Relaxed structures: GaAl2N3

In GaAl2N3, every N atom was replaced by P, As or Sb. Each began in the structure of GaAl2N3, and the atoms and the lattice relaxed within its symmetry.

GaAl2N3 (Cmcm), unstable to distortion according to a learned potential, relaxed in PBE (VASP):
{"group": "Cmcm", "cell": {"a": 3.319, "b": 17.244, "c": 4.401}, "sites": [["Al", "4c", 0, 0.222, 0.25], ["Al", "4c", 0, 0.4436, 0.75], ["Ga", "4c", 0, 0.1119, 0.75], ["N", "4c", 0, 0.1116, 0.25], ["N", "4c", 0, 0.2252, 0.75], ["N", "4c", 0, 0.4467, 0.25]]}

GaAl2P3 (Cmcm), unstable to distortion according to a learned potential, relaxed in PBE (VASP):
{"group": "Cmcm", "cell": {"a": 4.093, "b": 21.09, "c": 5.618}, "sites": [["Al", "4c", 0, 0.2222, 0.25], ["Al", "4c", 0, 0.444, 0.75], ["Ga", "4c", 0, 0.1113, 0.75], ["P", "4c", 0, 0.1109, 0.25], ["P", "4c", 0, 0.2227, 0.75], ["P", "4c", 0, 0.4441, 0.25]]}

GaAl2Sb3 (Cmcm), unstable to distortion according to a learned potential, relaxed in PBE (VASP):
{"group": "Cmcm", "cell": {"a": 4.605, "b": 25.483, "c": 5.937}, "sites": [["Al", "4c", 0, 0.2219, 0.25], ["Al", "4c", 0, 0.4432, 0.75], ["Ga", "4c", 0, 0.1104, 0.75], ["Sb", "4c", 0, 0.1143, 0.25], ["Sb", "4c", 0, 0.2204, 0.75], ["Sb", "4c", 0, 0.4486, 0.25]]}
